Relaxed structures: TiPtS4

In TiPtS4, one Ti atom in 4 was replaced by Ga or In. All runs used one cell of 24 atoms, in which the atoms and the lattice relaxed.

Ga substituting for Ti in TiPtS4 (P-3m1), 1 in 4, relaxed in PBE+D3(BJ):
{"group": "P-3m1", "cell": {"a": 7.021, "c": 10.128}, "sites": [["Ga", "1a", 0, 0, 0], ["Pt", "1b", 0, 0, 0.5], ["Pt", "3f", 0, 0.5, 0.5], ["S", "2d", "1/3", "2/3", 0.1359], ["S", "2d", "1/3", "2/3", 0.6236], ["S", "6i", 0.1667, 0.3334, 0.3769], ["S", "6i", 0.1693, 0.3385, 0.8666], ["Ti", "3e", 0, 0.5, 0]]}

In substituting for Ti in TiPtS4 (P-3m1), 1 in 4, relaxed in PBE+D3(BJ):
{"group": "P-3m1", "cell": {"a": 7.078, "c": 10.127}, "sites": [["In", "1a", 0, 0, 0], ["Pt", "1b", 0, 0, 0.5], ["Pt", "3f", 0, 0.5, 0.5], ["S", "2d", "1/3", "2/3", 0.1354], ["S", "2d", "1/3", "2/3", 0.6217], ["S", "6i", 0.1668, 0.3336, 0.3784], ["S", "6i", 0.1772, 0.3544, 0.8616], ["Ti", "3e", 0, 0.5, 0]]}
